Relaxed structures: AgAlSb4O12

One point defect at a time was put into AgAlSb4O12: Sb vacancy (site 1 of 2); Sb vacancy (site 2 of 2); F interstitial. The perfect cell has 36 atoms. Its lattice was held, and the atoms relaxed.

A neutral Sb vacancy (site 1 of 2) in AgAlSb4O12 (P2/m), 36-atom cell, relaxed in PBE:
35
Lattice="-5.2093 0 4.5208 5.3516 0 4.6684 0 9.1927 0" pbc="T T T"
O -0.791 7.914 0.971
O -0.929 4.64 1.11
O -0.877 1.769 1.302
Sb -2.288 7.577 2.152
Sb 0.036 3.336 2.297
Sb -2.509 1.469 2.384
Sb 2.359 7.577 2.443
O 0.948 1.769 3.293
O 3.627 2.768 3.344
O 3.309 9.157 3.268
O -1.696 3.072 3.432
O -1.595 6.207 3.412
O 3.572 6.28 3.386
O 1 4.64 3.485
O -1.657 9.144 3.469
O 0.862 7.914 3.624
Al -4.93 8.946 4.486
Ag 2.711 4.424 4.632
Ag -2.569 4.767 4.558
Al -0.208 8.946 4.629
O -3.481 9.144 5.646
O -0.791 1.421 5.693
O -3.442 3.072 5.683
O -3.543 6.207 5.704
O -0.572 4.577 5.841
O -0.847 7.644 5.794
O 1.796 2.768 5.919
O 1.851 6.28 5.877
O 2.113 9.157 5.995
Sb -2.629 1.469 6.731
Sb 0.107 2.97 6.892
Sb 0.107 6.22 6.892
O 0.786 4.577 7.942
O 1.061 7.644 7.99
O 1.005 1.421 8.091

A neutral Sb vacancy (site 2 of 2) in AgAlSb4O12 (P2/m), 36-atom cell, relaxed in PBE:
35
Lattice="-5.2093 0 4.5208 5.3516 0 4.6684 0 9.1927 0" pbc="T T T"
Al -0.043 9.075 0.05
O -0.883 1.604 1.213
O -0.862 7.729 1.177
O -0.589 4.602 1.295
Sb 0.203 6.313 2.337
Sb 0.129 3.012 2.37
O -1.94 0.058 3.332
O 3.561 2.707 3.307
O -1.607 6.316 3.261
O -1.66 2.972 3.362
O 0.883 4.622 3.387
O 0.952 1.399 3.504
O 3.774 9.155 3.544
O 3.516 6.206 3.583
O 0.746 7.788 3.558
Ag -2.734 4.599 4.566
Ag 2.839 4.59 4.648
Al 0.273 9.175 4.739
O -0.756 1.404 5.684
O -3.44 6.23 5.653
O -0.629 7.816 5.693
O -3.656 9.155 5.656
O 1.903 0.051 5.792
O -3.446 2.693 5.838
O 1.804 3.015 5.797
O -0.772 4.654 5.812
O 1.697 6.327 5.976
Sb -2.522 1.081 6.839
Sb -0.001 3.053 6.816
Sb 2.726 1.573 6.91
Sb -0.117 6.323 6.91
Sb 2.71 7.705 6.958
O 1.01 1.684 7.941
O 0.697 4.624 7.91
O 0.931 7.73 8.066

A neutral F interstitial in AgAlSb4O12 (P2/m), 36-atom cell, relaxed in PBE:
37
Lattice="-5.2093 0 4.5208 5.3516 0 4.6684 0 9.1927 0" pbc="T T T"
O -0.803 4.596 1.046
O -0.83 1.411 1.171
O -0.83 7.782 1.171
Sb 0.056 3.06 2.057
Sb 0.056 6.133 2.057
Sb -2.596 1.486 2.368
Sb -2.596 7.707 2.368
Sb 2.608 1.557 2.468
Sb 2.608 7.635 2.468
O 0.69 4.596 3.117
O -1.561 2.854 3.259
O -1.561 6.338 3.259
O 3.534 0 3.524
O 1.066 2.13 3.46
O 3.693 2.891 3.454
O 3.693 6.302 3.454
O 1.066 7.063 3.46
O -1.918 0 3.599
F 0.733 0 4.069
Ag -2.452 4.596 4.527
Ag 2.462 4.596 4.526
Al 5.124 0 4.578
Al -0.668 0 4.904
O -3.425 2.798 5.599
O -3.425 6.395 5.599
O -0.903 1.529 5.837
O -0.538 4.596 5.834
O -0.903 7.664 5.837
O 1.785 2.804 5.942
O 1.785 6.389 5.942
O -3.325 0 5.968
O 2.141 0 5.98
Sb 0.128 3.038 6.944
Sb 0.128 6.155 6.944
O 0.899 4.596 7.97
O 0.924 1.439 8.06
O 0.924 7.754 8.06
